Relaxed structures: Cs2GeF6

Films of Cs2GeF6 with (110) faces were cut to different thicknesses. Each has the bulk's composition, and bare surfaces. The in-plane lattice was held at the bulk's, and all atoms relaxed.

Cs2GeF6 (Fm-3m), relaxed in PBE (GPAW):
{"group": "Fm-3m", "cell": {"a": 9.185}, "sites": [["Cs", "8c", 0.25, 0.25, 0.25], ["F", "24e", 0, 0, 0.2004], ["Ge", "4a", 0, 0, 0]]}

Cs2GeF6 (Fm-3m), relaxed in PBEsol (SIESTA):
{"group": "Fm-3m", "cell": {"a": 8.898}, "sites": [["Cs", "8c", 0.25, 0.25, 0.25], ["F", "24e", 0, 0, 0.2071], ["Ge", "4a", 0, 0, 0]]}

The (110) surface of Cs2GeF6 (Fm-3m), 6.5 Å film, relaxed in PBE (GPAW):
18
Lattice="6.4945 0 0 0 9.1846 0 0 0 18.8504" pbc="T T F"
F 1.909 4.592 6.716
F 4.585 4.592 6.716
Cs 0 2.428 7.83
Cs 0 6.757 7.83
F 3.247 2.751 8.003
Ge 3.247 4.592 7.956
F 3.247 6.434 8.003
F 1.955 4.592 9.297
F 4.54 4.592 9.297
F 1.293 0 9.553
F 5.202 0 9.553
F 0 1.841 10.848
F 0 7.343 10.848
Ge 0 0 10.894
Cs 3.247 2.164 11.02
Cs 3.247 7.02 11.02
F 1.338 0 12.135
F 5.157 0 12.135

The (110) surface of Cs2GeF6 (Fm-3m), 6.5 Å film, relaxed in PBEsol (SIESTA):
18
Lattice="6.2927 0 0 0 8.8992 0 0 0 18.8504" pbc="T T F"
F 1.805 4.45 6.733
F 4.488 4.45 6.733
Cs 0 2.338 7.896
Cs 0 6.561 7.896
F 3.146 2.606 8.022
Ge 3.146 4.45 7.966
F 3.146 6.293 8.022
F 1.853 4.45 9.316
F 4.439 4.45 9.316
F 1.293 0 9.534
F 5 0 9.534
F 0 1.843 10.828
F 0 7.056 10.828
Ge 0 0 10.884
Cs 3.146 2.112 10.955
Cs 3.146 6.787 10.955
F 1.341 0 12.118
F 4.951 0 12.118

The (110) surface of Cs2GeF6 (Fm-3m), 9.7 Å film, relaxed in PBE (GPAW):
27
Lattice="6.4945 0 0 0 9.1846 0 0 0 22.0977" pbc="T T F"
F 1.903 4.592 6.607
F 4.592 4.592 6.607
Ge 3.247 4.592 7.838
Cs 0 2.447 7.872
F 3.247 2.751 7.898
F 3.247 6.434 7.898
Cs 0 6.737 7.872
F 1.947 4.592 9.176
F 4.547 4.592 9.176
F 1.294 0 9.739
F 5.2 0 9.739
Ge 0 0 11.049
F 0 1.842 11.049
Cs 3.247 2.312 11.049
Cs 3.247 6.873 11.049
F 0 7.343 11.049
F 1.294 0 12.358
F 5.2 0 12.358
F 1.947 4.592 12.922
F 4.547 4.592 12.922
Cs 0 2.447 14.226
F 3.247 2.751 14.199
F 3.247 6.434 14.199
Cs 0 6.737 14.226
Ge 3.247 4.592 14.26
F 1.903 4.592 15.49
F 4.592 4.592 15.49

The (110) surface of Cs2GeF6 (Fm-3m), 9.7 Å film, relaxed in PBEsol (SIESTA):
27
Lattice="6.2927 0 0 0 8.8992 0 0 0 22.0977" pbc="T T F"
F 1.799 4.45 6.711
F 4.494 4.45 6.711
Ge 3.146 4.45 7.937
Cs 0 2.36 7.988
F 3.146 2.607 8.006
F 3.146 6.292 8.006
Cs 0 6.54 7.988
F 1.845 4.45 9.282
F 4.448 4.45 9.282
F 1.294 0 9.737
F 4.999 0 9.737
Ge 0 0 11.049
F 0 1.845 11.049
Cs 3.146 2.243 11.049
Cs 3.146 6.656 11.049
F 0 7.055 11.049
F 1.294 0 12.361
F 4.999 0 12.361
F 1.845 4.45 12.815
F 4.448 4.45 12.815
Cs 0 2.36 14.109
F 3.146 2.607 14.092
F 3.146 6.292 14.092
Cs 0 6.54 14.109
Ge 3.146 4.45 14.16
F 1.799 4.45 15.386
F 4.494 4.45 15.386

The (110) surface of Cs2GeF6 (Fm-3m), 13.0 Å film, relaxed in PBE (GPAW):
36
Lattice="6.4945 0 0 0 9.1846 0 0 0 25.345" pbc="T T F"
F 1.905 4.592 6.641
F 4.589 4.592 6.641
Cs 0 2.445 7.846
Cs 0 6.74 7.846
F 3.247 2.752 7.933
Ge 3.247 4.592 7.876
F 3.247 6.433 7.933
F 1.948 4.592 9.214
F 4.546 4.592 9.214
F 1.295 0 9.649
F 5.199 0 9.649
Ge 0 0 10.957
F 0 1.842 10.963
F 0 7.343 10.963
Cs 3.247 2.311 11.075
Cs 3.247 6.874 11.075
F 1.302 0 12.257
F 5.192 0 12.257
F 1.945 4.592 13.088
F 4.549 4.592 13.088
Cs 0 2.281 14.27
Cs 0 6.903 14.27
F 3.247 2.751 14.382
Ge 3.247 4.592 14.388
F 3.247 6.434 14.382
F 1.952 4.592 15.696
F 4.543 4.592 15.696
F 1.299 0 16.131
F 5.196 0 16.131
F 0 1.84 17.412
F 0 7.344 17.412
Ge 0 0 17.469
Cs 3.247 2.147 17.499
Cs 3.247 7.037 17.499
F 1.342 0 18.704
F 5.153 0 18.704

The (110) surface of Cs2GeF6 (Fm-3m), 13.0 Å film, relaxed in PBEsol (SIESTA):
36
Lattice="6.2927 0 0 0 8.8992 0 0 0 25.345" pbc="T T F"
F 1.802 4.45 6.794
F 4.491 4.45 6.794
Cs 0 2.357 8.023
Ge 3.146 4.45 8.026
Cs 0 6.542 8.023
F 3.146 2.608 8.094
F 3.146 6.291 8.094
F 1.845 4.45 9.369
F 4.447 4.45 9.369
F 1.296 0 9.722
F 4.997 0 9.722
Ge 0 0 11.033
F 0 1.844 11.039
F 0 7.056 11.039
Cs 3.146 2.24 11.128
Cs 3.146 6.659 11.128
F 1.302 0 12.334
F 4.99 0 12.334
F 1.844 4.45 13.011
F 4.449 4.45 13.011
Cs 0 2.21 14.217
Cs 0 6.689 14.217
F 3.146 2.606 14.306
Ge 3.146 4.45 14.312
F 3.146 6.293 14.306
F 1.851 4.45 15.623
F 4.442 4.45 15.623
F 1.301 0 15.976
F 4.992 0 15.976
Ge 0 0 17.319
F 0 1.842 17.251
Cs 3.146 2.093 17.322
Cs 3.146 6.807 17.322
F 0 7.057 17.251
F 1.344 0 18.551
F 4.949 0 18.551
